Relaxed structures: CB4Cl6O

In CB4Cl6O, every B atom was replaced by Al, Ga or In. Each began in the structure of CB4Cl6O, and the atoms and the lattice relaxed within its symmetry.

CB4Cl6O (R3m), relaxed in rVV10 (our DFT code):
{"group": "R3m", "cell": {"a": 10.811, "c": 7.396}, "sites": [["B", "3a", 0, 0, 0.6971], ["B", "9b", 0.1745, 0.0873, 0.7666], ["C", "3a", 0, 0, 0.4936], ["Cl", "9b", 0.1748, 0.3496, 0.2765], ["Cl", "9b", 0.2201, 0.11, 0.9975], ["O", "3a", 0, 0, 0.3396]]}

CAl4Cl6O (R3m), unstable to distortion according to a learned potential, relaxed in HSE06+D3 (VASP):
{"group": "R3m", "cell": {"a": 12.611, "c": 7.158}, "sites": [["Al", "3a", 0, 0, 0.7596], ["Al", "9b", 0.2172, 0.4343, 0.445], ["C", "3a", 0, 0, 0.4738], ["Cl", "9b", 0.0202, 0.5101, 0.8841], ["Cl", "9b", 0.1686, 0.3372, 0.7053], ["O", "3a", 0, 0, 0.3157]]}

CAl4Cl6O (R3m), unstable to distortion according to a learned potential, relaxed in LDA (CP2K):
{"group": "R3m", "cell": {"a": 11.977, "c": 6.807}, "sites": [["Al", "3a", 0, 0, 0.7961], ["Al", "9b", 0.2139, 0.4279, 0.4349], ["C", "3a", 0, 0, 0.5094], ["Cl", "9b", 0.0163, 0.5081, 0.3732], ["Cl", "9b", 0.0311, 0.5155, 0.8606], ["O", "3a", 0, 0, 0.3409]]}

CGa4Cl6O (R3m), unstable to distortion according to a learned potential, relaxed in HSE06+D3 (VASP):
{"group": "R3m", "cell": {"a": 12.42, "c": 7.165}, "sites": [["C", "3a", 0, 0, 0.4568], ["Cl", "9b", 0.0214, 0.5107, 0.8864], ["Cl", "9b", 0.1683, 0.3365, 0.7117], ["Ga", "3a", 0, 0, 0.7575], ["Ga", "9b", 0.2203, 0.4406, 0.4479], ["O", "3a", 0, 0, 0.2998]]}

CGa4Cl6O (R3m), unstable to distortion according to a learned potential, relaxed in rVV10 (our DFT code):
{"group": "R3m", "cell": {"a": 12.274, "c": 7.021}, "sites": [["C", "3a", 0, 0, 0.4493], ["Cl", "9b", 0.0048, 0.5024, 0.3912], ["Cl", "9b", 0.0315, 0.5158, 0.879], ["Ga", "3a", 0, 0, 0.7614], ["Ga", "9b", 0.218, 0.436, 0.4477], ["O", "3a", 0, 0, 0.2881]]}

CGa4Cl6O (R3m), unstable to distortion according to a learned potential, relaxed in LDA (CP2K):
{"group": "R3m", "cell": {"a": 11.878, "c": 6.835}, "sites": [["C", "3a", 0, 0, 0.4646], ["Cl", "9b", 0.0077, 0.5038, 0.3904], ["Cl", "9b", 0.0335, 0.5168, 0.8738], ["Ga", "3a", 0, 0, 0.7617], ["Ga", "9b", 0.2176, 0.4352, 0.4448], ["O", "3a", 0, 0, 0.2988]]}

CIn4Cl6O (R3m), unstable to distortion according to a learned potential, relaxed in HSE06+D3 (VASP):
{"group": "R3m", "cell": {"a": 13.309, "c": 7.364}, "sites": [["C", "3a", 0, 0, 0.4342], ["Cl", "9b", 0.0228, 0.5114, 0.3881], ["Cl", "9b", 0.0422, 0.5211, 0.8814], ["In", "3a", 0, 0, 0.7784], ["In", "9b", 0.2143, 0.4286, 0.4499], ["O", "3a", 0, 0, 0.2815]]}

CIn4Cl6O (R3m), unstable to distortion according to a learned potential, relaxed in rVV10 (our DFT code):
{"group": "R3m", "cell": {"a": 13.236, "c": 7.171}, "sites": [["C", "3a", 0, 0, 0.4134], ["Cl", "9b", 0.0214, 0.5107, 0.4086], ["Cl", "9b", 0.0581, 0.5291, 0.8818], ["In", "3a", 0, 0, 0.767], ["In", "9b", 0.2124, 0.4249, 0.4483], ["O", "3a", 0, 0, 0.2557]]}
